Relaxed structures: ScGaAl4N6

In ScGaAl4N6, one N atom in 24 (site 2 of 6) was replaced by O or P. All runs used one cell of 48 atoms, in which the atoms and the lattice relaxed.

ScGaAl4N6 (P3m1), relaxed in r2SCAN (VASP):
{"group": "P3m1", "cell": {"a": 3.176, "c": 15.402}, "sites": [["Al", "1a", 0, 0, 0.3423], ["Al", "1a", 0, 0, 0.9905], ["Al", "1b", "1/3", "2/3", 0.502], ["Al", "1b", "1/3", "2/3", 0.8311], ["Ga", "1a", 0, 0, 0.6661], ["N", "1a", 0, 0, 0.2203], ["N", "1a", 0, 0, 0.5379], ["N", "1a", 0, 0, 0.8674], ["N", "1b", "1/3", "2/3", 0.0279], ["N", "1b", "1/3", "2/3", 0.3787], ["N", "1b", "1/3", "2/3", 0.7078], ["Sc", "1b", "1/3", "2/3", 0.168]]}

ScGaAl4N6 (P3m1), relaxed in PBEsol (VASP):
{"group": "P3m1", "cell": {"a": 3.179, "c": 15.373}, "sites": [["Al", "1b", "1/3", "2/3", 0.3419], ["Al", "1b", "1/3", "2/3", 0.9913], ["Al", "1c", "2/3", "1/3", 0.502], ["Al", "1c", "2/3", "1/3", 0.8314], ["Ga", "1b", "1/3", "2/3", 0.6662], ["N", "1b", "1/3", "2/3", 0.2193], ["N", "1b", "1/3", "2/3", 0.538], ["N", "1b", "1/3", "2/3", 0.8676], ["N", "1c", "2/3", "1/3", 0.0288], ["N", "1c", "2/3", "1/3", 0.3782], ["N", "1c", "2/3", "1/3", 0.7074], ["Sc", "1c", "2/3", "1/3", 0.168]]}

O substituting for N (site 2 of 6) in ScGaAl4N6 (P3m1), 1 in 24, spin-polarized, relaxed in r2SCAN (VASP):
{"group": "P3m1", "cell": {"a": 6.34, "c": 15.499}, "sites": [["Al", "1a", 0, 0, 0.0056], ["Al", "1a", 0, 0, 0.6611], ["Al", "1c", "2/3", "1/3", 0.1705], ["Al", "1c", "2/3", "1/3", 0.4971], ["Al", "3d", 0.1664, 0.3328, 0.4985], ["Al", "3d", 0.1717, 0.3434, 0.169], ["Al", "3d", 0.5003, 0.0007, 0.0094], ["Al", "3d", 0.5005, 0.001, 0.6571], ["Ga", "1a", 0, 0, 0.3347], ["Ga", "3d", 0.5, 0.0001, 0.3342], ["N", "1a", 0, 0, 0.46], ["N", "1a", 0, 0, 0.7824], ["N", "1c", "2/3", "1/3", 0.292], ["N", "1c", "2/3", "1/3", 0.6179], ["N", "1c", "2/3", "1/3", 0.9733], ["N", "3d", 0.001, 0.5005, 0.46], ["N", "3d", 0.1652, 0.3304, 0.9796], ["N", "3d", 0.1659, 0.3317, 0.2898], ["N", "3d", 0.1661, 0.3321, 0.6197], ["N", "3d", 0.5011, 0.0022, 0.1336], ["N", "3d", 0.5017, 0.0033, 0.7766], ["O", "1a", 0, 0, 0.1347], ["Sc", "1c", "2/3", "1/3", 0.8296], ["Sc", "3d", 0.1711, 0.3421, 0.8328]]}

O substituting for N (site 2 of 6) in ScGaAl4N6 (P3m1), 1 in 24, spin-polarized, relaxed in PBEsol (VASP):
{"group": "P3m1", "cell": {"a": 6.35, "c": 15.452}, "sites": [["Al", "1a", 0, 0, 0.0035], ["Al", "1a", 0, 0, 0.6596], ["Al", "1c", "2/3", "1/3", 0.1699], ["Al", "1c", "2/3", "1/3", 0.4976], ["Al", "3d", 0.1667, 0.3333, 0.4984], ["Al", "3d", 0.1715, 0.3429, 0.1688], ["Al", "3d", 0.5002, 0.0005, 0.6583], ["Al", "3d", 0.5005, 0.0009, 0.0085], ["Ga", "1a", 0, 0, 0.3347], ["Ga", "3d", 0.5002, 0.0003, 0.3341], ["N", "1a", 0, 0, 0.4605], ["N", "1a", 0, 0, 0.7811], ["N", "1c", "2/3", "1/3", 0.2924], ["N", "1c", "2/3", "1/3", 0.6197], ["N", "1c", "2/3", "1/3", 0.9731], ["N", "3d", 0.0006, 0.5003, 0.4603], ["N", "3d", 0.1658, 0.3317, 0.2905], ["N", "3d", 0.1661, 0.3322, 0.9772], ["N", "3d", 0.1664, 0.3329, 0.6206], ["N", "3d", 0.5004, 0.0009, 0.7791], ["N", "3d", 0.5009, 0.0019, 0.1331], ["O", "1a", 0, 0, 0.1338], ["Sc", "1c", "2/3", "1/3", 0.8311], ["Sc", "3d", 0.168, 0.336, 0.8321]]}

P substituting for N (site 2 of 6) in ScGaAl4N6 (P3m1), 1 in 24, relaxed in r2SCAN (VASP):
{"group": "P3m1", "cell": {"a": 6.423, "c": 15.548}, "sites": [["Al", "1a", 0, 0, 0.6578], ["Al", "1a", 0, 0, 0.9872], ["Al", "1c", "2/3", "1/3", 0.1689], ["Al", "1c", "2/3", "1/3", 0.5005], ["Al", "3d", 0.0029, 0.5014, 0.008], ["Al", "3d", 0.166, 0.332, 0.4996], ["Al", "3d", 0.1834, 0.3668, 0.1769], ["Al", "3d", 0.5009, 0.0018, 0.6568], ["Ga", "1a", 0, 0, 0.3338], ["Ga", "3d", 0.5015, 0.003, 0.3392], ["N", "1a", 0, 0, 0.4627], ["N", "1a", 0, 0, 0.7788], ["N", "1c", "2/3", "1/3", 0.2938], ["N", "1c", "2/3", "1/3", 0.6213], ["N", "1c", "2/3", "1/3", 0.9748], ["N", "3d", 0.0038, 0.5019, 0.1332], ["N", "3d", 0.1664, 0.3328, 0.6219], ["N", "3d", 0.1702, 0.3404, 0.2985], ["N", "3d", 0.1705, 0.341, 0.9634], ["N", "3d", 0.5006, 0.0012, 0.4654], ["N", "3d", 0.5028, 0.0055, 0.7772], ["P", "1a", 0, 0, 0.1292], ["Sc", "1c", "2/3", "1/3", 0.8327], ["Sc", "3d", 0.1685, 0.337, 0.826]]}

P substituting for N (site 2 of 6) in ScGaAl4N6 (P3m1), 1 in 24, relaxed in PBEsol (VASP):
{"group": "P3m1", "cell": {"a": 6.426, "c": 15.52}, "sites": [["Al", "1a", 0, 0, 0.6583], ["Al", "1a", 0, 0, 0.9854], ["Al", "1c", "2/3", "1/3", 0.1685], ["Al", "1c", "2/3", "1/3", 0.5005], ["Al", "3d", 0.003, 0.5015, 0.0074], ["Al", "3d", 0.1659, 0.3319, 0.4995], ["Al", "3d", 0.1834, 0.3669, 0.1768], ["Al", "3d", 0.5009, 0.0019, 0.6572], ["Ga", "1a", 0, 0, 0.3336], ["Ga", "3d", 0.5016, 0.0031, 0.3393], ["N", "1a", 0, 0, 0.4624], ["N", "1a", 0, 0, 0.7801], ["N", "1c", "2/3", "1/3", 0.2942], ["N", "1c", "2/3", "1/3", 0.6218], ["N", "1c", "2/3", "1/3", 0.9741], ["N", "3d", 0.0033, 0.5016, 0.1329], ["N", "3d", 0.1664, 0.3327, 0.6224], ["N", "3d", 0.1701, 0.3403, 0.2991], ["N", "3d", 0.1708, 0.3417, 0.9624], ["N", "3d", 0.5006, 0.0012, 0.4655], ["N", "3d", 0.5029, 0.0058, 0.7782], ["P", "1a", 0, 0, 0.1282], ["Sc", "1c", "2/3", "1/3", 0.8329], ["Sc", "3d", 0.1687, 0.3373, 0.826]]}
